ZrTiNb4Mo6 (C2/m)

This crystal was derived from TiV2Mo3 (Cmmm) by replacing 50% of the Ti by Zr in an ordered pattern, then replacing V by Nb.

Structure relaxed by r2SCAN in a DFT program. Relaxed separately: PBEsol and the machine-learned potential PET-OMat-S.

Computing times, on virtual CPUs of a shared AMD EPYC server
Method | k-points | One run
r2SCAN | 6×6×5 | 1.7 min on 1 CPU
PBEsol | 6×6×5 | 67 s on 1 CPU
r2SCAN+SOC | 6×6×5 | 86 s on 4 CPUs
PET-OMat-S | n/a | under 1 s on 1 CPU
One run is the wall time to compute the 12-atom cell from scratch, at fixed geometry with those k-points, plus any analysis of its bands, orbitals and charges, which differs between methods.

The density of states is a broadened average over interpolated bands, and can be 20% or more from the value at the Fermi level itself.

The crystal is monoclinic (C2/m). Its primitive cell in POSCAR format:
ZrTiNb4Mo6
1.0
4.5497 -0.0025 3.2211
-4.5497 0.0025 3.2211
2.2784 -6.8703 0
Zr Ti Nb Mo
1 1 4 6
Direct
0 0 0
0.5 0.5 0
0.1684 0.8316 0.3319
0.6656 0.3344 0.3321
0.3344 0.6656 0.6679
0.8316 0.1684 0.6681
0.5 0 0
0 0.5 0
0.3369 0.1675 0.6614
0.8325 0.6631 0.6614
0.6631 0.8325 0.3386
0.1675 0.3369 0.3386

Property | r2SCAN | PBEsol | PET-OMat-S
Formation energy (eV/atom) | −0.068 | −0.080 | −0.051
Volume per atom (Å³) | 16.78 | 16.37 | 17.02
Bulk modulus (GPa) | n/a | 210 | 188
Density of states within 0.4 eV of E_F (states/eV per atom) | 0.97 | 0.96 | n/a
Highest phonon at Γ (cm⁻¹) | 252 | 257 | 245

It has no band gap in r2SCAN.

At 0 K, r2SCAN finds no imaginary vibration at the zone centre.